Relaxed structures: SrLaRu2Ge2

In SrLaRu2Ge2, every Ge atom was replaced by Si or Pb. Each began in the structure of SrLaRu2Ge2, and the atoms and the lattice relaxed within its symmetry.

SrLaRu2Ge2 (P4mm), relaxed in r2SCAN+SOC (our DFT code):
{"group": "P4mm", "cell": {"a": 4.359, "c": 7.181}, "sites": [["Ge", "1a", 0, 0, 0.4988], ["Ge", "1b", 0.5, 0.5, 0.8438], ["La", "1b", 0.5, 0.5, 0.3774], ["Ru", "2c", 0, 0.5, 0.6696], ["Sr", "1a", 0, 0, 0.9958]]}

SrLaRu2Ge2 (P4mm), relaxed in OFR2 (VASP):
{"group": "P4mm", "cell": {"a": 4.332, "c": 7.094}, "sites": [["Ge", "1a", 0, 0, 0.4949], ["Ge", "1b", 0.5, 0.5, 0.8471], ["La", "1b", 0.5, 0.5, 0.3758], ["Ru", "2c", 0, 0.5, 0.6692], ["Sr", "1a", 0, 0, 0.999]]}

SrLaRu2Si2 (P4mm), relaxed in PBEsol (our DFT code):
{"group": "P4mm", "cell": {"a": 4.235, "c": 7.186}, "sites": [["La", "1b", 0.5, 0.5, 0.3687], ["Ru", "2c", 0, 0.5, 0.6708], ["Si", "1a", 0, 0, 0.5124], ["Si", "1b", 0.5, 0.5, 0.8295], ["Sr", "1a", 0, 0, 0.0029]]}

SrLaRu2Si2 (P4mm), relaxed in r2SCAN+SOC (our DFT code):
{"group": "P4mm", "cell": {"a": 4.264, "c": 7.419}, "sites": [["La", "1b", 0.5, 0.5, 0.3758], ["Ru", "2c", 0, 0.5, 0.6705], ["Si", "1a", 0, 0, 0.5191], ["Si", "1b", 0.5, 0.5, 0.8229], ["Sr", "1a", 0, 0, 0.9963]]}

SrLaRu2Si2 (P4mm), relaxed in HSE06 (our DFT code):
{"group": "P4mm", "cell": {"a": 4.243, "c": 7.588}, "sites": [["La", "1b", 0.5, 0.5, 0.3802], ["Ru", "2c", 0, 0.5, 0.6708], ["Si", "1a", 0, 0, 0.5263], ["Si", "1b", 0.5, 0.5, 0.8145], ["Sr", "1a", 0, 0, 0.9925]]}

SrLaRu2Pb2 (P4mm), relaxed in PBEsol (our DFT code):
{"group": "P4mm", "cell": {"a": 4.636, "c": 7.172}, "sites": [["La", "1b", 0.5, 0.5, 0.3987], ["Pb", "1a", 0, 0, 0.4632], ["Pb", "1b", 0.5, 0.5, 0.8809], ["Ru", "2c", 0, 0.5, 0.6675], ["Sr", "1a", 0, 0, 0.9772]]}

SrLaRu2Pb2 (P4mm), relaxed in r2SCAN+SOC (our DFT code):
{"group": "P4mm", "cell": {"a": 4.685, "c": 7.226}, "sites": [["La", "1b", 0.5, 0.5, 0.4001], ["Pb", "1a", 0, 0, 0.4655], ["Pb", "1b", 0.5, 0.5, 0.879], ["Ru", "2c", 0, 0.5, 0.6674], ["Sr", "1a", 0, 0, 0.9757]]}

SrLaRu2Pb2 (P4mm), relaxed in HSE06 (our DFT code):
{"group": "P4mm", "cell": {"a": 4.688, "c": 7.222}, "sites": [["La", "1b", 0.5, 0.5, 0.3995], ["Pb", "1a", 0, 0, 0.4706], ["Pb", "1b", 0.5, 0.5, 0.874], ["Ru", "2c", 0, 0.5, 0.6679], ["Sr", "1a", 0, 0, 0.9751]]}

SrLaRu2Pb2 (P4mm), held on the lattice of SrLaRu2Ge2, relaxed in r2SCAN (our DFT code):
{"group": "P4mm", "cell": {"a": 4.359, "c": 7.184}, "sites": [["La", "1b", 0.5, 0.5, 0.3782], ["Pb", "1a", 0, 0, 0.455], ["Pb", "1b", 0.5, 0.5, 0.8898], ["Ru", "2c", 0, 0.5, 0.6682], ["Sr", "1a", 0, 0, 0.9956]]}

SrLaRu2Pb2 (P4mm), held on the lattice of SrLaRu2Ge2, relaxed in PBEsol (our DFT code):
{"group": "P4mm", "cell": {"a": 4.315, "c": 7.078}, "sites": [["La", "1b", 0.5, 0.5, 0.375], ["Pb", "1a", 0, 0, 0.451], ["Pb", "1b", 0.5, 0.5, 0.8948], ["Ru", "2c", 0, 0.5, 0.6688], ["Sr", "1a", 0, 0, 0.9967]]}

SrLaRu2Pb2 (P4mm), held on the lattice of SrLaRu2Ge2, relaxed in r2SCAN+SOC (our DFT code):
{"group": "P4mm", "cell": {"a": 4.359, "c": 7.182}, "sites": [["La", "1b", 0.5, 0.5, 0.3786], ["Pb", "1a", 0, 0, 0.4544], ["Pb", "1b", 0.5, 0.5, 0.8905], ["Ru", "2c", 0, 0.5, 0.6681], ["Sr", "1a", 0, 0, 0.9955]]}

SrLaRu2Pb2 (P4mm), held on the lattice of SrLaRu2Ge2, relaxed in OFR2 (VASP):
{"group": "P4mm", "cell": {"a": 4.332, "c": 7.094}, "sites": [["La", "1b", 0.5, 0.5, 0.3764], ["Pb", "1a", 0, 0, 0.452], ["Pb", "1b", 0.5, 0.5, 0.8931], ["Ru", "2c", 0, 0.5, 0.6683], ["Sr", "1a", 0, 0, 0.997]]}

SrLaRu2Pb2 (P4mm), held on the lattice of SrLaRu2Ge2, relaxed in HSE06 (our DFT code):
{"group": "P4mm", "cell": {"a": 4.344, "c": 7.292}, "sites": [["La", "1b", 0.5, 0.5, 0.3807], ["Pb", "1a", 0, 0, 0.4604], ["Pb", "1b", 0.5, 0.5, 0.8821], ["Ru", "2c", 0, 0.5, 0.6675], ["Sr", "1a", 0, 0, 0.9968]]}
